Hexagonal Hf3Ti2Si3 from first principles

Hf3Ti2Si3 was derived from Zr3Ti2Si3 (P63/mcm) by replacing Zr by Hf.

How was it computed?
r2SCAN: meta-GGA DFT (VASP), gave the structure
PBEsol: plane-wave DFT (GPAW), relaxed for itself
PET-OMAD-S: machine-learned potential, relaxed for itself

Computing times, on virtual CPUs of a shared Intel Xeon server
Method | k-points | One run
r2SCAN (VASP) | 5×5×6 | not given
r2SCAN (GPAW) | 5×5×6 | 18 min on 8 CPUs
PBEsol (GPAW) | 5×5×6 | 5.9 min on 8 CPUs
r2SCAN+rVV10 (VASP) | 5×5×6 | not given
PET-OMAD-S | n/a | under 1 s on 1 CPU
One run is the wall time to compute the 16-atom cell from scratch, at fixed geometry with those k-points, plus any analysis of its bands, orbitals and charges, which differs between methods.

The density of states is a broadened average over interpolated bands, and can be 20% or more from the value at the Fermi level itself.

What does the calculation predict?
Formation energy (eV/atom): r2SCAN gives −0.866, PBEsol gives −0.888, PET-OMAD-S gives −0.874
Volume per atom (Å³): r2SCAN gives 16.91, PBEsol gives 16.67, PET-OMAD-S gives 16.66
Bulk modulus (GPa): PET-OMAD-S gives 132
Density of states within 0.4 eV of E_F (states/eV per atom): r2SCAN gives 0.50, PBEsol gives 0.54

It has no band gap in r2SCAN, and the states at the Fermi level are mainly Ti d and Hf d.

What is known of its stability?
At 0 K, PET-OMAD-S finds no imaginary vibration in a supercell of 32 atoms.

Where are the atoms?
The crystal is hexagonal (P63/mcm). Its primitive cell in POSCAR format:
Hf3Ti2Si3
1.0
7.7077 0 0
-3.8539 6.6751 0
0 0 5.259
Si Ti Hf
6 4 6
Direct
0.3972 0 0.25
0 0.3972 0.25
0.6028 0.6028 0.25
0.6028 0 0.75
0 0.6028 0.75
0.3972 0.3972 0.75
0.3333 0.6667 0.5
0.6667 0.3333 0.5
0.6667 0.3333 0
0.3333 0.6667 0
0.7489 0 0.25
0 0.7489 0.25
0.2511 0.2511 0.25
0.2511 0 0.75
0 0.2511 0.75
0.7489 0.7489 0.75